Relaxed structures: KScTi2O6

In KScTi2O6, every Ti atom was replaced by Zr, Sn or Hf. Each began in the structure of KScTi2O6, and the atoms and the lattice relaxed within its symmetry.

KScSn2O6 (Amm2), held on the lattice of KScTi2O6, relaxed in PBE (VASP):
{"group": "Amm2", "cell": {"a": 7.686, "b": 5.498, "c": 5.828}, "sites": [["K", "2b", 0.5, 0, 0.0036], ["O", "2a", 0, 0, 0.5448], ["O", "2b", 0.5, 0, 0.5136], ["O", "8f", 0.2119, 0.2337, 0.7745], ["Sc", "2a", 0, 0, 0.8983], ["Sn", "4c", 0.2511, 0, 0.4998]]}
